Trigonal Mg3SiGe2N6 from first principles

Mg3SiGe2N6 was built from MgGeN2 (P3m1; itself made from AlN by substitution) by replacing 33.3% of the Ge by Si in an ordered pattern.

How was it computed?
VASP relaxed the cell in PBEsol, with PBE PAW potentials (N, Mg, Si, Ge_d), a 520 eV cutoff, Gaussian smearing of 0.02 eV. That geometry also served for the hybrid HSE06@PBE (GPAW). A copy was also relaxed with the machine-learned potential PET-OMAD-S.

Computing times, on virtual CPUs of a shared server
Method | k-points | One run
PBEsol (VASP) | 5×5×5 | not given
GLLB-SC (GPAW) | 5×5×5 | 86 s on 2 CPUs
HSE06@PBE (GPAW) | 3×3×3 | 2.7 min on 2 CPUs
PET-OMAD-S | n/a | under 1 s on 1 CPU
One run is the wall time to compute the 12-atom cell from scratch, at fixed geometry with those k-points, plus any analysis of its bands, orbitals and charges, which differs between methods.

Where are the atoms?
The crystal is trigonal (P31m). Its primitive cell in POSCAR format:
Mg3SiGe2N6
1.0
0 0 5.3324
0 5.4865 0
-4.7514 -2.7432 0
N Mg Si Ge
6 3 1 2
Direct
0.8333 0 0
0.8585 0.3333 0.6667
0.8585 0.6667 0.3333
0.3927 0 0.6838
0.3927 0.3162 0.3162
0.3927 0.6838 0
0.9895 0 0.6735
0.9895 0.3265 0.3265
0.9895 0.6735 0
0.5241 0 0
0.5294 0.3333 0.6667
0.5294 0.6667 0.3333

What does the calculation predict?
Band gap (eV): PBEsol gives 0.53, HSE06@PBE gives 1.86
Formation energy (eV/atom): PBEsol gives −0.660, PET-OMAD-S gives −0.654
Volume per atom (Å³): PBEsol gives 11.58, PET-OMAD-S gives 11.60
Bulk modulus (GPa): PBEsol gives 145, PET-OMAD-S gives 143

In PBEsol the gap is direct in this ordered cell; the valence edge is mainly N p; the conduction edge is mainly N s and Ge s. In GPAW, PBEsol gives a formation energy of −0.607 eV/atom. RPBE in the program GPAW disagrees on the formation energy, giving −0.344 eV/atom.

What is known of its stability?
At 0 K, PBEsol finds no imaginary vibration at the zone centre. Its PBEsol energy of mixing from MgGeN2 and MgSiN2 in the P3m1 structure is −6 meV/atom.